Sr2Gd2Pd5P5 (Cmcm)

The starting structure is that of Sr4Pd5P5 (Cmcm), with the Sr on one of its sites replaced by Gd.

Method
VASP relaxed the atoms and the lattice in PBE+U, with PBE PAW potentials (P, Sr_sv, Pd, Gd), a 520 eV cutoff, Gaussian smearing of 0.1 eV, U = 6 eV on Gd f and 6×3×6 k-points along the computed cell's own vectors. The spins are collinear and spin–orbit coupling is left out, so no moment has an orbital part. An atom's moment is the part within a sphere round it, so the atoms' moments needn't add up to the cell's. In a test, a search of spin orders like the one below ended with antiparallel spins for three in four known antiferromagnets, and with parallel ones for seven in eight ferromagnets.

Computing times, on virtual CPUs of a shared Intel Xeon server
Method | k-points | Work | Runs | Total CPU time
PBE+U (VASP) | 6×3×6 | 1 cell of 28 atoms, relaxed | 7 | 47 h
A total includes any relaxation, mostly from another method's geometry, and further runs for band edges, spin states, other properties or references, whose cells and meshes can differ.

The PBE+U formation energy is against the pure elements, each relaxed by the same method, and has no fitted corrections. In a test on known compounds, such values lay typically 0.05 eV per atom from measured enthalpies, and over 0.18 in one case of ten. It doesn't show whether the crystal is stable against other compounds.

Structure
The crystal is orthorhombic (Cmcm). Its 28-atom cell in JSON:
{"lattice_angstrom": [[4.1504, 0.0, 0.0], [0.0, 0.0, 8.2715], [2.0752, -15.9387, 0.0]], "species": ["P", "P", "P", "P", "P", "P", "P", "P", "P", "P", "Sr", "Sr", "Sr", "Sr", "Pd", "Pd", "Pd", "Pd", "Pd", "Pd", "Pd", "Pd", "Pd", "Pd", "Gd", "Gd", "Gd", "Gd"], "fractional": [[0.2728, 0.25, 0.4544], [0.0437, 0.25, 0.9127], [0.0457, 0.75, 0.9087], [0.9563, 0.75, 0.0873], [0.9543, 0.25, 0.0913], [0.6549, 0.75, 0.6902], [0.3451, 0.25, 0.3098], [0.3451, 0.75, 0.3098], [0.7272, 0.75, 0.5456], [0.6549, 0.25, 0.6902], [0.806, 0.5061, 0.388], [0.194, 0.4939, 0.612], [0.194, 0.0061, 0.612], [0.806, 0.9939, 0.388], [0.7328, 0.25, 0.5344], [0.2672, 0.75, 0.4656], [0.0, 0.5, 0.0], [0.8812, 0.25, 0.2375], [0.1188, 0.75, 0.7625], [0.1163, 0.25, 0.7674], [0.8837, 0.75, 0.2326], [0.4989, 0.25, 0.0022], [0.5011, 0.75, 0.9978], [0.0, 0.0, 0.0], [0.5784, 0.0041, 0.8431], [0.4216, 0.5041, 0.1569], [0.4216, 0.9959, 0.1569], [0.5784, 0.4959, 0.8431]]}

Spin moments in μB, in the same order of atoms:
PBE+U: 0.00 0.00 0.00 0.00 0.00 0.00 0.00 0.00 0.00 0.00 0.00 0.00 0.00 0.00 0.00 0.00 0.00 0.00 0.00 0.00 0.00 0.00 0.00 0.00 6.91 6.91 −6.91 −6.91

Results
Property | Method and value
Net spin moment of the 28-atom cell | PBE+U gives 0.00 μB
Formation energy | PBE+U gives −1.030 eV/atom
Volume | PBE+U gives 19.54 Å³ per atom

In PBE+U the state given has antiparallel spins that cancel, and no gap or one of under 0.1 eV. Its spins started with sizes of 7 μB on Gd. The crystal was first relaxed from a start with parallel spins, and two other patterns of signs were then tried at that geometry. The lower lay 2 meV per atom of Gd below the first state, so it was relaxed in its turn and is the one given. The first had parallel spins, with a net moment of 28.32 μB for this cell. So small a difference leaves the true order open. The relaxation kept the symmetry of the atoms and their starting spins. Any distortions of under 0.02 Å were then averaged out.